La2TaNb3Ir4 (C222)

La2TaNb3Ir4 was built from LaTa2Ir2 (I4/mmm) by replacing 75% of the Ta by Nb in an ordered pattern.

Structure relaxed by r2SCAN in our DFT code. Relaxed separately: PBEsol (our DFT code) and the machine-learned potential MACE-MPA-0.

Computing times, on virtual CPUs of a shared AMD EPYC server
Method | k-points | One run
r2SCAN (our DFT code) | 6×6×5 | 1.8 min on 1 CPU
PBEsol (our DFT code) | 6×6×5 | 74 s on 1 CPU
SCAN (VASP) | 6×6×5 | not given
OFR2 (VASP) | 6×6×5 | not given
MACE-MPA-0 | n/a | under 1 s on 1 CPU
One run is the wall time to compute the 10-atom cell from scratch, at fixed geometry with those k-points, plus any analysis of its bands, orbitals and charges, which differs between methods.

The density of states is a broadened average over interpolated bands, and can be 20% or more from the value at the Fermi level itself.

The crystal is orthorhombic (C222). Its primitive cell in JSON:
{"lattice_angstrom": [[-2.2421, -2.2421, 5.2959], [2.2421, 2.2421, 5.2959], [-4.4775, 4.4775, 0.0]], "species": ["La", "La", "Nb", "Nb", "Nb", "Ta", "Ir", "Ir", "Ir", "Ir"], "fractional": [[0.0, 0.0, 0.0008], [0.5, 0.5, 0.4992], [0.5, 0.0, 0.75], [0.0, 0.5, 0.25], [0.0, 0.5, 0.75], [0.5, 0.0, 0.25], [0.3718, 0.3713, 0.0004], [0.8713, 0.8718, 0.4996], [0.1287, 0.1281, 0.4996], [0.6282, 0.6287, 0.0004]]}

At 0 K, r2SCAN finds no imaginary vibration at the zone centre.

Property | r2SCAN | PBEsol | MACE-MPA-0
Formation energy (eV/atom) | −0.644 | −0.501 | −0.577
Volume per atom (Å³) | 21.27 | 20.74 | 21.39
Bulk modulus (GPa) | n/a | 164 | 135
Density of states within 0.4 eV of E_F (states/eV per atom) | 0.61 | 0.67 | n/a
Shear modulus (GPa) | n/a | 55 | 45
Debye temperature from elasticity (K) | n/a | 259 | 237

It has no band gap in r2SCAN.